Relaxed structures: VS2

In VS2, one V atom in 9 was replaced by Sc, Sb or Ta. All runs used one cell of 27 atoms, in which the atoms and the lattice relaxed.

Sc substituting for V in VS2 (P-3m1), 1 in 9, spin-polarized, relaxed in r2SCAN+D3(BJ):
{"group": "R-3m", "cell": {"a": 9.843, "c": 17.146}, "sites": [["S", "18h", 0.0958, 0.5479, 0.5835], ["S", "18h", 0.1106, 0.2212, 0.2495], ["S", "18h", 0.1108, 0.2216, 0.5841], ["Sc", "3a", 0, 0, 0], ["V", "6c", 0, 0, 0.3346], ["V", "18f", 0, 0.3404, 0]]}

Sc substituting for V in VS2 (P-3m1), 1 in 9, spin-polarized, relaxed in rVV10:
{"group": "R-3m", "cell": {"a": 9.92, "c": 17.303}, "sites": [["S", "18h", 0.0962, 0.5481, 0.5827], ["S", "18h", 0.1103, 0.2207, 0.2492], ["S", "18h", 0.1107, 0.2214, 0.5833], ["Sc", "3a", 0, 0, 0], ["V", "6c", 0, 0, 0.3346], ["V", "18f", 0, 0.3402, 0]]}

Sb substituting for V in VS2 (P-3m1), 1 in 9, spin-polarized, relaxed in r2SCAN+D3(BJ):
{"group": "R3m", "cell": {"a": 10.007, "c": 17.047}, "sites": [["S", "9b", 0.0944, 0.5472, 0.5905], ["S", "9b", 0.109, 0.2179, 0.584], ["S", "9b", 0.1102, 0.2203, 0.2526], ["S", "9b", 0.2144, 0.4288, 0.7497], ["S", "9b", 0.2181, 0.1091, 0.7557], ["S", "9b", 0.2211, 0.4422, 0.081], ["Sb", "3a", 0, 0, 0.0016], ["V", "3a", 0, 0, 0.3457], ["V", "3a", 0, 0, 0.668], ["V", "18c", 0.0247, 0.3454, 0.3341]]}

Sb substituting for V in VS2 (P-3m1), 1 in 9, spin-polarized, relaxed in rVV10:
{"group": "R3m", "cell": {"a": 10.034, "c": 17.162}, "sites": [["S", "9b", 0.0863, 0.5431, 0.5906], ["S", "9b", 0.1077, 0.2155, 0.579], ["S", "9b", 0.1104, 0.2208, 0.2542], ["S", "9b", 0.2109, 0.4217, 0.7503], ["S", "9b", 0.2144, 0.1072, 0.7581], ["S", "9b", 0.2203, 0.4407, 0.0817], ["Sb", "3a", 0, 0, 0.9989], ["V", "3a", 0, 0, 0.3513], ["V", "3a", 0, 0, 0.6689], ["V", "18c", 0.0341, 0.3589, 0.3332]]}

Ta substituting for V in VS2 (P-3m1), 1 in 9, spin-polarized, relaxed in r2SCAN+D3(BJ):
{"group": "R-3m", "cell": {"a": 9.856, "c": 17.125}, "sites": [["S", "18h", 0.1036, 0.5518, 0.5839], ["S", "18h", 0.1101, 0.2202, 0.2497], ["S", "18h", 0.1109, 0.2219, 0.5838], ["Ta", "3a", 0, 0, 0], ["V", "6c", 0, 0, 0.3375], ["V", "18f", 0, 0.3436, 0]]}

Ta substituting for V in VS2 (P-3m1), 1 in 9, spin-polarized, relaxed in rVV10:
{"group": "R-3m", "cell": {"a": 9.826, "c": 17.466}, "sites": [["S", "18h", 0.1027, 0.5513, 0.5829], ["S", "18h", 0.1106, 0.2213, 0.2488], ["S", "18h", 0.1108, 0.2215, 0.5834], ["Ta", "3a", 0, 0, 0], ["V", "6c", 0, 0, 0.3353], ["V", "18f", 0, 0.3431, 0]]}
